Relaxed structures: TiRuRhAl

In TiRuRhAl, every Al atom was replaced by B, In or Tl. Each began in the structure of TiRuRhAl, and the atoms and the lattice relaxed within its symmetry.

TiRuRhAl (F-43m), relaxed in PBEsol (VASP):
{"group": "F-43m", "cell": {"a": 6.022}, "sites": [["Al", "4b", 0, 0, 0.5], ["Rh", "4d", 0.25, 0.25, 0.75], ["Ru", "4c", 0.25, 0.25, 0.25], ["Ti", "4a", 0, 0, 0]]}

TiRuRhAl (F-43m), relaxed in MS1 (VASP):
{"group": "F-43m", "cell": {"a": 6.05}, "sites": [["Al", "4b", 0, 0, 0.5], ["Rh", "4d", 0.25, 0.25, 0.75], ["Ru", "4c", 0.25, 0.25, 0.25], ["Ti", "4a", 0, 0, 0]]}

TiRuRhAl (F-43m), relaxed in HSE06 (VASP):
{"group": "F-43m", "cell": {"a": 6.022}, "sites": [["Al", "4b", 0, 0, 0.5], ["Rh", "4d", 0.25, 0.25, 0.75], ["Ru", "4c", 0.25, 0.25, 0.25], ["Ti", "4a", 0, 0, 0]]}

TiRuRhB (F-43m), relaxed in PBEsol (VASP):
{"group": "F-43m", "cell": {"a": 5.752}, "sites": [["B", "4b", 0, 0, 0.5], ["Rh", "4d", 0.25, 0.25, 0.75], ["Ru", "4c", 0.25, 0.25, 0.25], ["Ti", "4a", 0, 0, 0]]}

TiRuRhB (F-43m), relaxed in MS1 (VASP):
{"group": "F-43m", "cell": {"a": 5.782}, "sites": [["B", "4b", 0, 0, 0.5], ["Rh", "4d", 0.25, 0.25, 0.75], ["Ru", "4c", 0.25, 0.25, 0.25], ["Ti", "4a", 0, 0, 0]]}

TiRuRhB (F-43m), relaxed in HSE06 (VASP):
{"group": "F-43m", "cell": {"a": 5.754}, "sites": [["B", "4b", 0, 0, 0.5], ["Rh", "4d", 0.25, 0.25, 0.75], ["Ru", "4c", 0.25, 0.25, 0.25], ["Ti", "4a", 0, 0, 0]]}

TiRuRhIn (F-43m), relaxed in PBEsol (VASP):
{"group": "F-43m", "cell": {"a": 6.232}, "sites": [["In", "4b", 0, 0, 0.5], ["Rh", "4d", 0.25, 0.25, 0.75], ["Ru", "4c", 0.25, 0.25, 0.25], ["Ti", "4a", 0, 0, 0]]}

TiRuRhIn (F-43m), relaxed in MS1 (VASP):
{"group": "F-43m", "cell": {"a": 6.261}, "sites": [["In", "4b", 0, 0, 0.5], ["Rh", "4d", 0.25, 0.25, 0.75], ["Ru", "4c", 0.25, 0.25, 0.25], ["Ti", "4a", 0, 0, 0]]}

TiRuRhIn (F-43m), relaxed in HSE06 (VASP):
{"group": "F-43m", "cell": {"a": 6.241}, "sites": [["In", "4b", 0, 0, 0.5], ["Rh", "4d", 0.25, 0.25, 0.75], ["Ru", "4c", 0.25, 0.25, 0.25], ["Ti", "4a", 0, 0, 0]]}

TiRuRhTl (F-43m), relaxed in PBEsol (VASP):
{"group": "F-43m", "cell": {"a": 6.291}, "sites": [["Rh", "4d", 0.25, 0.25, 0.75], ["Ru", "4c", 0.25, 0.25, 0.25], ["Ti", "4a", 0, 0, 0], ["Tl", "4b", 0, 0, 0.5]]}

TiRuRhTl (F-43m), relaxed in MS1 (VASP):
{"group": "F-43m", "cell": {"a": 6.316}, "sites": [["Rh", "4d", 0.25, 0.25, 0.75], ["Ru", "4c", 0.25, 0.25, 0.25], ["Ti", "4a", 0, 0, 0], ["Tl", "4b", 0, 0, 0.5]]}

TiRuRhTl (F-43m), relaxed in HSE06 (VASP):
{"group": "F-43m", "cell": {"a": 6.3}, "sites": [["Rh", "4d", 0.25, 0.25, 0.75], ["Ru", "4c", 0.25, 0.25, 0.25], ["Ti", "4a", 0, 0, 0], ["Tl", "4b", 0, 0, 0.5]]}

TiRuRhTl (F-43m), relaxed in LDA (SIESTA):
{"group": "F-43m", "cell": {"a": 6.266}, "sites": [["Rh", "4d", 0.25, 0.25, 0.75], ["Ru", "4c", 0.25, 0.25, 0.25], ["Ti", "4a", 0, 0, 0], ["Tl", "4b", 0, 0, 0.5]]}

TiRuRhTl (F-43m), held on the lattice of TiRuRhAl, relaxed in r2SCAN (VASP):
{"group": "F-43m", "cell": {"a": 6.053}, "sites": [["Rh", "4d", 0.25, 0.25, 0.75], ["Ru", "4c", 0.25, 0.25, 0.25], ["Ti", "4a", 0, 0, 0], ["Tl", "4b", 0, 0, 0.5]]}

TiRuRhTl (F-43m), held on the lattice of TiRuRhAl, relaxed in PBEsol (VASP):
{"group": "F-43m", "cell": {"a": 6.022}, "sites": [["Rh", "4d", 0.25, 0.25, 0.75], ["Ru", "4c", 0.25, 0.25, 0.25], ["Ti", "4a", 0, 0, 0], ["Tl", "4b", 0, 0, 0.5]]}

TiRuRhTl (F-43m), held on the lattice of TiRuRhAl, relaxed in MS1 (VASP):
{"group": "F-43m", "cell": {"a": 6.05}, "sites": [["Rh", "4d", 0.25, 0.25, 0.75], ["Ru", "4c", 0.25, 0.25, 0.25], ["Ti", "4a", 0, 0, 0], ["Tl", "4b", 0, 0, 0.5]]}

TiRuRhTl (F-43m), held on the lattice of TiRuRhAl, relaxed in HSE06 (VASP):
{"group": "F-43m", "cell": {"a": 6.022}, "sites": [["Rh", "4d", 0.25, 0.25, 0.75], ["Ru", "4c", 0.25, 0.25, 0.25], ["Ti", "4a", 0, 0, 0], ["Tl", "4b", 0, 0, 0.5]]}
